Relaxed structures: InAl4As3Sb2

In InAl4As3Sb2, one Al atom in 12 (next to 2 As and 2 Sb) was replaced by Be or Si. All runs used one cell of 30 atoms, in which the atoms and the lattice relaxed.

InAl4As3Sb2 (C2), relaxed in r2SCAN (VASP):
{"group": "C2", "cell": {"a": 13.235, "b": 5.95, "c": 9.394, "beta": 134.68}, "sites": [["Al", "4c", 0.1086, 0.1143, 0.4157], ["Al", "4c", 0.1918, 0.6002, 0.7759], ["As", "2b", 0, 0.3495, 0.5], ["As", "4c", 0.2134, 0.3371, 0.324], ["In", "2a", 0, 0.5668, 0], ["Sb", "4c", 0.1022, 0.8653, 0.895]]}

InAl4As3Sb2 (C2), relaxed in SCAN+rVV10 (VASP):
{"group": "C2", "cell": {"a": 13.189, "b": 5.929, "c": 9.36, "beta": 134.7}, "sites": [["Al", "4c", 0.1087, 0.1146, 0.4158], ["Al", "4c", 0.1919, 0.5999, 0.776], ["As", "2b", 0, 0.3491, 0.5], ["As", "4c", 0.2131, 0.3375, 0.3234], ["In", "2a", 0, 0.5677, 0], ["Sb", "4c", 0.102, 0.8647, 0.895]]}

Be substituting for Al (next to 2 As and 2 Sb) in InAl4As3Sb2 (C2), 1 in 12, relaxed in r2SCAN (VASP):
30
Lattice="-6.5898 -0.0098 6.6564 6.5846 0.0174 6.6513 6.6055 8.8652 0.0025" pbc="T T T"
As 0.675 1.989 2.156
Al -1.331 0.658 2.724
Al 5.301 3.611 2.806
As 3.309 5.025 3.321
Al 1.344 3.603 3.91
Al 7.95 6.621 3.878
As 5.795 1.917 4.539
As -0.652 4.933 4.522
As 5.926 7.903 4.487
Be 4.031 0.591 5.116
Al 4.019 6.501 5.166
Sb 2.183 2.057 5.913
Sb 8.617 5.117 5.963
Sb 2.046 8.065 5.979
In 0.043 0.425 6.628
In 6.569 3.328 6.62
In -0.041 6.336 6.676
Sb 11.083 8.191 7.227
Sb -2.028 2.153 7.363
Sb 4.555 5.124 7.374
Al 2.574 3.529 8.099
Al 9.208 6.552 8.128
Al -3.984 0.566 8.192
As 0.678 4.95 8.813
As 7.269 7.916 8.813
Al 5.269 6.621 9.451
As 3.271 2.076 9.981
As 3.343 8.049 10.104
Al 1.261 0.706 10.559
Al 4.008 3.557 11.814

Be substituting for Al (next to 2 As and 2 Sb) in InAl4As3Sb2 (C2), 1 in 12, relaxed in PBEsol (VASP):
30
Lattice="-6.5859 -0.0095 6.6418 6.5791 0.0119 6.6351 6.597 8.8347 -0.0018" pbc="T T T"
As 0.672 1.983 2.145
Al -1.335 0.653 2.712
Al 5.297 3.593 2.804
As 3.305 5.004 3.307
Al 1.341 3.59 3.904
Al 7.946 6.601 3.865
As 5.775 1.896 4.536
As -0.651 4.922 4.512
As 5.92 7.877 4.474
Be 4.024 0.588 5.114
Al 4.012 6.476 5.155
Sb 2.195 2.035 5.887
Sb 8.601 5.092 5.946
Sb 2.035 8.03 5.965
In 0.047 0.427 6.609
In 6.56 3.309 6.601
In -0.052 6.315 6.666
Sb 11.07 8.164 7.186
Sb -2.024 2.142 7.343
Sb 4.552 5.099 7.356
Al 2.568 3.507 8.07
Al 9.203 6.53 8.101
Al -3.979 0.561 8.174
As 0.676 4.93 8.789
As 7.26 7.889 8.781
Al 5.258 6.601 9.429
As 3.265 2.061 9.955
As 3.342 8.031 10.094
Al 1.255 0.702 10.538
Al 4.001 3.543 11.786

Be substituting for Al (next to 2 As and 2 Sb) in InAl4As3Sb2 (C2), 1 in 12, relaxed in SCAN+rVV10 (VASP):
30
Lattice="-6.554 -0.0103 6.6375 6.547 0.0432 6.6306 6.5865 8.8466 0.0184" pbc="T T T"
As 0.676 1.996 2.155
Al -1.323 0.664 2.712
Al 5.28 3.617 2.804
As 3.299 5.024 3.324
Al 1.352 3.596 3.903
Al 7.92 6.623 3.877
As 5.754 1.931 4.539
As -0.638 4.917 4.521
As 5.903 7.896 4.49
Be 4.013 0.594 5.093
Al 4.007 6.49 5.163
Sb 2.175 2.052 5.911
Sb 8.571 5.127 5.963
Sb 2.037 8.047 5.986
In 0.034 0.436 6.592
In 6.543 3.338 6.596
In -0.026 6.308 6.657
Sb 11.045 8.205 7.214
Sb -2.011 2.159 7.351
Sb 4.548 5.13 7.368
Al 2.568 3.536 8.076
Al 9.17 6.569 8.109
Al -3.961 0.569 8.166
As 0.683 4.958 8.8
As 7.241 7.933 8.796
Al 5.257 6.629 9.432
As 3.252 2.095 9.962
As 3.341 8.049 10.1
Al 1.25 0.727 10.526
Al 3.989 3.571 11.784

Si substituting for Al (next to 2 As and 2 Sb) in InAl4As3Sb2 (C2), 1 in 12, relaxed in r2SCAN (VASP):
30
Lattice="-6.5772 -0.0383 6.6912 6.6104 0.0137 6.724 6.6288 8.9409 0" pbc="T T T"
As 0.688 2.004 2.166
Al -1.309 0.689 2.789
Al 5.298 3.668 2.775
As 3.321 5.056 3.349
Al 1.359 3.628 3.898
Al 7.936 6.641 3.914
As -0.636 4.944 4.534
As 5.942 7.958 4.503
As 5.901 2.045 4.556
Si 4.055 0.588 5.22
Al 4.038 6.55 5.188
Sb 2.092 2.129 5.988
Sb 8.665 5.178 6.013
Sb 2.078 8.128 5.996
In 0.044 0.322 6.695
In 6.615 3.405 6.737
In 0.047 6.332 6.685
Sb -1.986 2.139 7.392
Sb 4.571 5.185 7.423
Sb 11.172 8.161 7.437
Al -3.969 0.572 8.196
Al 2.642 3.551 8.205
Al 9.21 6.554 8.23
As 0.717 4.955 8.854
As 7.315 7.961 8.911
Al 5.348 6.616 9.525
As 3.31 2.085 10.076
As 3.353 8.039 10.076
Al 1.329 0.666 10.636
Al 4.056 3.555 11.925

Si substituting for Al (next to 2 As and 2 Sb) in InAl4As3Sb2 (C2), 1 in 12, relaxed in PBEsol (VASP):
30
Lattice="-6.5749 -0.037 6.6868 6.5909 0.0103 6.7027 6.6148 8.9279 -0.0099" pbc="T T T"
As 0.686 2.001 2.154
Al -1.313 0.693 2.778
Al 5.285 3.662 2.767
As 3.312 5.05 3.334
Al 1.353 3.625 3.883
Al 7.92 6.635 3.898
As 5.875 2.029 4.548
As -0.64 4.938 4.53
As 5.923 7.949 4.482
Si 4.028 0.591 5.212
Al 4.022 6.54 5.174
Sb 2.066 2.123 5.974
Sb 8.628 5.157 5.987
Sb 2.065 8.113 5.99
In 0.028 0.319 6.679
In 6.584 3.39 6.717
In 0.041 6.32 6.672
Sb -1.984 2.14 7.378
Sb 4.554 5.176 7.404
Sb 11.148 8.143 7.391
Al -3.961 0.576 8.191
Al 2.627 3.544 8.183
Al 9.183 6.539 8.19
As 0.705 4.953 8.837
As 7.293 7.953 8.874
Al 5.331 6.605 9.503
As 3.287 2.077 10.052
As 3.344 8.03 10.064
Al 1.313 0.662 10.619
Al 4.03 3.549 11.896

Si substituting for Al (next to 2 As and 2 Sb) in InAl4As3Sb2 (C2), 1 in 12, relaxed in SCAN+rVV10 (VASP):
30
Lattice="-6.5504 -0.0398 6.6716 6.5757 0.0133 6.6967 6.5989 8.903 -0.0051" pbc="T T T"
As 0.684 1.989 2.162
Al -1.313 0.685 2.775
Al 5.27 3.654 2.765
As 3.302 5.037 3.33
Al 1.352 3.615 3.879
Al 7.896 6.616 3.896
As 5.862 2.034 4.548
As -0.637 4.921 4.516
As 5.908 7.926 4.48
Si 4.032 0.587 5.202
Al 4.019 6.516 5.168
Sb 2.08 2.122 5.964
Sb 8.609 5.146 5.986
Sb 2.069 8.091 5.977
In 0.051 6.307 6.646
In 0.053 0.323 6.659
In 6.58 3.382 6.723
Sb -1.968 2.123 7.366
Sb 4.549 5.159 7.397
Sb 11.121 8.121 7.389
Al -3.948 0.567 8.175
Al 2.622 3.537 8.177
Al 9.158 6.525 8.187
As 0.705 4.941 8.817
As 7.276 7.934 8.868
Al 5.322 6.591 9.49
As 3.282 2.075 10.041
As 3.341 8.008 10.052
Al 1.312 0.662 10.601
Al 4.03 3.536 11.884
